Relaxed structures: Ta3W2Ru

Films of Ta3W2Ru were cut with (110) or (101) faces. Each has the bulk's composition, and bare surfaces. Indices refer to the conventional cell of the ordered crystal (P4/mmm). On the cubic axes of the simpler crystal in which Ru and W aren't told apart, (110) is of the type {110} and (101) is of the type {310}. The in-plane lattice was held at the bulk's, and all atoms relaxed.

The (101) surface of Ta3W2Ru (P4/mmm), 12.1 Å film, relaxed in r2SCAN:
24
Lattice="10.1666 0 0 0 3.1992 0 0 0 24.0855" pbc="T T F"
W 1.109 1.6 6.642
Ta 5.95 0 6.695
Ta 9.28 0 7.435
Ru 4.166 1.6 7.61
W 7.15 1.6 8.424
Ta 2.082 0 8.475
W 0.038 1.6 9.485
Ta 5.076 0 9.556
Ta 8.148 0 10.511
Ru 3.047 1.6 10.566
Ta 1.042 0 11.523
W 6.107 1.6 11.538
W 9.181 1.6 12.547
Ta 4.079 0 12.562
Ru 2.074 1.6 13.519
Ta 7.14 0 13.574
Ta 0.045 0 14.53
W 5.083 1.6 14.601
Ta 3.039 0 15.61
W 8.137 1.6 15.661
Ru 0.955 1.6 16.476
Ta 6.007 0 16.65
Ta 9.338 0 17.391
W 4.012 1.6 17.444

The (101) surface of Ta3W2Ru (P4/mmm), 12.1 Å film, relaxed in PBEsol:
24
Lattice="10.1046 0 0 0 3.1835 0 0 0 24.0855" pbc="T T F"
Ta 5.921 0 6.715
W 1.108 1.592 6.679
Ta 9.216 0 7.457
Ru 4.134 1.592 7.618
W 7.108 1.592 8.446
Ta 2.072 0 8.509
W 0.034 1.592 9.499
Ta 5.045 0 9.561
Ta 8.098 0 10.52
Ru 3.028 1.592 10.575
Ta 1.033 0 11.531
W 6.07 1.592 11.539
W 9.125 1.592 12.546
Ta 4.056 0 12.554
Ru 2.062 1.592 13.511
Ta 7.096 0 13.565
Ta 0.045 0 14.524
W 5.056 1.592 14.587
Ta 3.018 0 15.577
W 8.087 1.592 15.639
Ru 0.956 1.592 16.467
Ta 5.978 0 16.629
Ta 9.274 0 17.371
W 3.982 1.592 17.406
